Crystal record: Al3TaO7 (C2221)

Al3TaO7 was derived from Y3TaO7 (C2221) by replacing Y by Al.

Method
The geometry is from PBEsol (VASP, 520 eV cutoff) under symmetry constraints. Single-point runs followed with the hybrid HSE06@PBE (GPAW) and r2SCAN (VASP). Values from the machine-learned potential MACE-MPA-0 follow a separate relaxation.

Computing times, on virtual CPUs of a shared server
Method | k-points | One run
PBEsol (VASP) | 3×3×3 | not given
r2SCAN (VASP) | 3×3×3 | not given
HSE06@PBE (GPAW) | 2×2×2 | 4.1 min on 4 CPUs
MACE-MPA-0 | n/a | 1.4 s on 1 CPU
One run is the wall time to compute the 22-atom cell from scratch, at fixed geometry with those k-points, plus any analysis of its bands, orbitals and charges, which differs between methods.

A machine-learned potential finds that this structure, once disturbed, distorts and gains at least 240 meV per atom. In PBEsol, the conduction edge lies off the points of symmetry and was only roughly located, which at times puts the electron mass 10% or more off.

Structure
data_Al3TaO7
_symmetry_space_group_name_H-M 'C2221'
_symmetry_Int_Tables_number 20
_cell_length_a 7.26
_cell_length_b 9.506
_cell_length_c 6.391
_cell_angle_alpha 90
_cell_angle_beta 90
_cell_angle_gamma 90
loop_
_atom_site_label
_atom_site_fract_x
_atom_site_fract_y
_atom_site_fract_z
O1 0 0.1315 0.75
O2 0 0.6242 0.25
O3 0 0.3736 0.25
O4 0.2374 0.1503 0.0005
O5 0.1514 0.1013 0.3641
Al1 0.2832 0.2415 0.2574
Al2 0.4591 0 0
Ta1 0.0308 0 0

Ta has 6 O at 1.85 to 2.07 Å.

Properties
Property | Method and value
Band gap (eV) | PBEsol gives 2.85, HSE06@PBE gives 4.61, r2SCAN gives 3.40
Formation energy (eV/atom) | PBEsol gives −2.684, MACE-MPA-0 gives −2.742
Volume per atom (Å³) | PBEsol gives 10.02, MACE-MPA-0 gives 10.40
Harmonic-mean electron mass (m_e) | PBEsol gives 0.735

In PBEsol the gap is indirect; the valence edge is mainly O p.

Stability
At 0 K, MACE-MPA-0 finds it unstable, with imaginary vibration at the zone centre (down to 252i cm⁻¹).